Relaxed structures: Mn2AlGe

A uniaxial stress strained Mn2AlGe along [110]. Positive strain is tensile. Indices refer to the conventional cell of the ordered crystal (I4mm). The atoms and the rest of the lattice relaxed, so that the only stress is the imposed one.

Mn2AlGe (I4mm), relaxed in AM05 (VASP):
{"group": "I4mm", "cell": {"a": 2.72, "c": 14.212}, "sites": [["Al", "2a", 0, 0, 0.3869], ["Ge", "2a", 0, 0, 0.2076], ["Mn", "2a", 0, 0, 0.0002], ["Mn", "2a", 0, 0, 0.5921]]}

Mn2AlGe (I4mm), relaxed in optPBE-vdW (VASP):
{"group": "I4mm", "cell": {"a": 2.767, "c": 14.349}, "sites": [["Al", "2a", 0, 0, 0.3873], ["Ge", "2a", 0, 0, 0.208], ["Mn", "2a", 0, 0, 0.5921], ["Mn", "2a", 0, 0, 0.9994]]}

Mn2AlGe (I4mm), relaxed in r2SCAN+rVV10 (our DFT code):
{"group": "I4mm", "cell": {"a": 2.734, "c": 14.134}, "sites": [["Al", "2a", 0, 0, 0.3872], ["Ge", "2a", 0, 0, 0.2073], ["Mn", "2a", 0, 0, 0.0001], ["Mn", "2a", 0, 0, 0.5922]]}

Mn2AlGe (I4mm), relaxed in HSE06 (our DFT code):
{"group": "I4mm", "cell": {"a": 2.745, "c": 13.941}, "sites": [["Al", "2a", 0, 0, 0.3888], ["Ge", "2a", 0, 0, 0.2059], ["Mn", "2a", 0, 0, 0.0013], ["Mn", "2a", 0, 0, 0.5908]]}

Mn2AlGe (I4mm), relaxed in HSEsol (our DFT code):
{"group": "I4mm", "cell": {"a": 2.722, "c": 13.867}, "sites": [["Al", "2a", 0, 0, 0.3886], ["Ge", "2a", 0, 0, 0.2059], ["Mn", "2a", 0, 0, 0.0015], ["Mn", "2a", 0, 0, 0.5909]]}

Mn2AlGe (I4mm), relaxed in LDA (CP2K):
{"group": "I4mm", "cell": {"a": 2.695, "c": 14.033}, "sites": [["Al", "2a", 0, 0, 0.3868], ["Ge", "2a", 0, 0, 0.208], ["Mn", "2a", 0, 0, 0.5924], ["Mn", "2a", 0, 0, 0.9996]]}

Mn2AlGe (I4mm), -1% uniaxial strain along [110], relaxed in r2SCAN (our DFT code):
{"group": "Fmm2", "cell": {"a": 3.84, "b": 3.886, "c": 14.191}, "sites": [["Al", "4a", 0, 0, 0.6127], ["Ge", "4a", 0, 0, 0.7926], ["Mn", "4a", 0, 0, 0.4079], ["Mn", "4a", 0, 0, 0]]}

Mn2AlGe (I4mm), -1% uniaxial strain along [110], relaxed in PBEsol (our DFT code):
{"group": "Fmm2", "cell": {"a": 3.813, "b": 3.86, "c": 14.25}, "sites": [["Al", "4a", 0, 0, 0.6134], ["Ge", "4a", 0, 0, 0.7921], ["Mn", "4a", 0, 0, 0.0002], ["Mn", "4a", 0, 0, 0.4075]]}

Mn2AlGe (I4mm), -1% uniaxial strain along [110], relaxed in optPBE-vdW (VASP):
{"group": "Fmm2", "cell": {"a": 3.874, "b": 3.92, "c": 14.39}, "sites": [["Al", "4a", 0, 0, 0.6129], ["Ge", "4a", 0, 0, 0.7917], ["Mn", "4a", 0, 0, 0.0007], ["Mn", "4a", 0, 0, 0.4078]]}

Mn2AlGe (I4mm), -1% uniaxial strain along [110], relaxed in r2SCAN+rVV10 (our DFT code):
{"group": "Fmm2", "cell": {"a": 3.828, "b": 3.874, "c": 14.173}, "sites": [["Al", "4a", 0, 0, 0.613], ["Ge", "4a", 0, 0, 0.7925], ["Mn", "4a", 0, 0, 0], ["Mn", "4a", 0, 0, 0.4077]]}

Mn2AlGe (I4mm), -1% uniaxial strain along [110], relaxed in HSEsol (our DFT code):
{"group": "Fmm2", "cell": {"a": 3.81, "b": 3.855, "c": 13.903}, "sites": [["Al", "4a", 0, 0, 0.6116], ["Ge", "4a", 0, 0, 0.7939], ["Mn", "4a", 0, 0, 0.4091], ["Mn", "4a", 0, 0, 0.9986]]}

Mn2AlGe (I4mm), +1% uniaxial strain along [110], relaxed in r2SCAN (our DFT code):
{"group": "Fmm2", "cell": {"a": 3.872, "b": 3.918, "c": 14.115}, "sites": [["Al", "4a", 0, 0, 0.3877], ["Ge", "4a", 0, 0, 0.2069], ["Mn", "4a", 0, 0, 0.0002], ["Mn", "4a", 0, 0, 0.592]]}

Mn2AlGe (I4mm), +1% uniaxial strain along [110], relaxed in PBEsol (our DFT code):
{"group": "Fmm2", "cell": {"a": 3.845, "b": 3.89, "c": 14.174}, "sites": [["Al", "4a", 0, 0, 0.387], ["Ge", "4a", 0, 0, 0.2074], ["Mn", "4a", 0, 0, 0], ["Mn", "4a", 0, 0, 0.5924]]}

Mn2AlGe (I4mm), +1% uniaxial strain along [110], relaxed in optPBE-vdW (VASP):
{"group": "Fmm2", "cell": {"a": 3.905, "b": 3.952, "c": 14.312}, "sites": [["Al", "4a", 0, 0, 0.3875], ["Ge", "4a", 0, 0, 0.2078], ["Mn", "4a", 0, 0, 0.5921], ["Mn", "4a", 0, 0, 0.9995]]}

Mn2AlGe (I4mm), +1% uniaxial strain along [110], relaxed in r2SCAN+rVV10 (our DFT code):
{"group": "Fmm2", "cell": {"a": 3.861, "b": 3.906, "c": 14.096}, "sites": [["Al", "4a", 0, 0, 0.3874], ["Ge", "4a", 0, 0, 0.207], ["Mn", "4a", 0, 0, 0.0002], ["Mn", "4a", 0, 0, 0.5922]]}

Mn2AlGe (I4mm), +1% uniaxial strain along [110], relaxed in HSEsol (our DFT code):
{"group": "Fmm2", "cell": {"a": 3.844, "b": 3.887, "c": 13.833}, "sites": [["Al", "4a", 0, 0, 0.3888], ["Ge", "4a", 0, 0, 0.2056], ["Mn", "4a", 0, 0, 0.0015], ["Mn", "4a", 0, 0, 0.5909]]}

Mn2AlGe (I4mm), +2% uniaxial strain along [110], relaxed in r2SCAN (our DFT code):
{"group": "Fmm2", "cell": {"a": 3.866, "b": 3.956, "c": 14.08}, "sites": [["Al", "4a", 0, 0, 0.3879], ["Ge", "4a", 0, 0, 0.2066], ["Mn", "4a", 0, 0, 0.0003], ["Mn", "4a", 0, 0, 0.592]]}

Mn2AlGe (I4mm), +2% uniaxial strain along [110], relaxed in PBEsol (our DFT code):
{"group": "Fmm2", "cell": {"a": 3.838, "b": 3.929, "c": 14.139}, "sites": [["Al", "4a", 0, 0, 0.3872], ["Ge", "4a", 0, 0, 0.2071], ["Mn", "4a", 0, 0, 0.0001], ["Mn", "4a", 0, 0, 0.5924]]}

Mn2AlGe (I4mm), +2% uniaxial strain along [110], relaxed in AM05 (VASP):
{"group": "Fmm2", "cell": {"a": 3.831, "b": 3.923, "c": 14.143}, "sites": [["Al", "4a", 0, 0, 0.3873], ["Ge", "4a", 0, 0, 0.2071], ["Mn", "4a", 0, 0, 0.0004], ["Mn", "4a", 0, 0, 0.5921]]}

Mn2AlGe (I4mm), +2% uniaxial strain along [110], relaxed in optPBE-vdW (VASP):
{"group": "Fmm2", "cell": {"a": 3.898, "b": 3.991, "c": 14.276}, "sites": [["Al", "4a", 0, 0, 0.3877], ["Ge", "4a", 0, 0, 0.2076], ["Mn", "4a", 0, 0, 0.592], ["Mn", "4a", 0, 0, 0.9995]]}

Mn2AlGe (I4mm), +2% uniaxial strain along [110], relaxed in r2SCAN+rVV10 (our DFT code):
{"group": "Fmm2", "cell": {"a": 3.855, "b": 3.944, "c": 14.061}, "sites": [["Al", "4a", 0, 0, 0.3876], ["Ge", "4a", 0, 0, 0.2068], ["Mn", "4a", 0, 0, 0.0003], ["Mn", "4a", 0, 0, 0.5921]]}

Mn2AlGe (I4mm), +2% uniaxial strain along [110], relaxed in HSE06 (our DFT code):
{"group": "Fmm2", "cell": {"a": 3.873, "b": 3.959, "c": 13.874}, "sites": [["Al", "4a", 0, 0, 0.3892], ["Ge", "4a", 0, 0, 0.2054], ["Mn", "4a", 0, 0, 0.0014], ["Mn", "4a", 0, 0, 0.5908]]}

Mn2AlGe (I4mm), +2% uniaxial strain along [110], relaxed in HSEsol (our DFT code):
{"group": "Fmm2", "cell": {"a": 3.839, "b": 3.926, "c": 13.801}, "sites": [["Al", "4a", 0, 0, 0.3889], ["Ge", "4a", 0, 0, 0.2054], ["Mn", "4a", 0, 0, 0.0016], ["Mn", "4a", 0, 0, 0.5909]]}

Mn2AlGe (I4mm), +2% uniaxial strain along [110], relaxed in LDA (CP2K):
{"group": "Fmm2", "cell": {"a": 3.797, "b": 3.888, "c": 13.961}, "sites": [["Al", "4a", 0, 0, 0.3872], ["Ge", "4a", 0, 0, 0.2075], ["Mn", "4a", 0, 0, 0.5923], ["Mn", "4a", 0, 0, 0.9999]]}

Mn2AlGe (I4mm), +2% uniaxial strain along [110], other dimensions held, relaxed in r2SCAN (our DFT code):
{"group": "Fmm2", "cell": {"a": 3.879, "b": 3.956, "c": 14.152}, "sites": [["Al", "4a", 0, 0, 0.388], ["Ge", "4a", 0, 0, 0.2065], ["Mn", "4a", 0, 0, 0.0004], ["Mn", "4a", 0, 0, 0.5918]]}

Mn2AlGe (I4mm), +2% uniaxial strain along [110], other dimensions held, relaxed in PBEsol (our DFT code):
{"group": "Fmm2", "cell": {"a": 3.852, "b": 3.929, "c": 14.211}, "sites": [["Al", "4a", 0, 0, 0.3874], ["Ge", "4a", 0, 0, 0.207], ["Mn", "4a", 0, 0, 0.0002], ["Mn", "4a", 0, 0, 0.5922]]}

Mn2AlGe (I4mm), +2% uniaxial strain along [110], other dimensions held, relaxed in optPBE-vdW (VASP):
{"group": "Fmm2", "cell": {"a": 3.913, "b": 3.991, "c": 14.35}, "sites": [["Al", "4a", 0, 0, 0.3879], ["Ge", "4a", 0, 0, 0.2074], ["Mn", "4a", 0, 0, 0.5919], ["Mn", "4a", 0, 0, 0.9996]]}

Mn2AlGe (I4mm), +2% uniaxial strain along [110], other dimensions held, relaxed in r2SCAN+rVV10 (our DFT code):
{"group": "Fmm2", "cell": {"a": 3.867, "b": 3.944, "c": 14.133}, "sites": [["Al", "4a", 0, 0, 0.3878], ["Ge", "4a", 0, 0, 0.2066], ["Mn", "4a", 0, 0, 0.0004], ["Mn", "4a", 0, 0, 0.592]]}

Mn2AlGe (I4mm), +2% uniaxial strain along [110], other dimensions held, relaxed in HSEsol (our DFT code):
{"group": "Fmm2", "cell": {"a": 3.849, "b": 3.926, "c": 13.866}, "sites": [["Al", "4a", 0, 0, 0.3891], ["Ge", "4a", 0, 0, 0.2052], ["Mn", "4a", 0, 0, 0.0017], ["Mn", "4a", 0, 0, 0.5908]]}
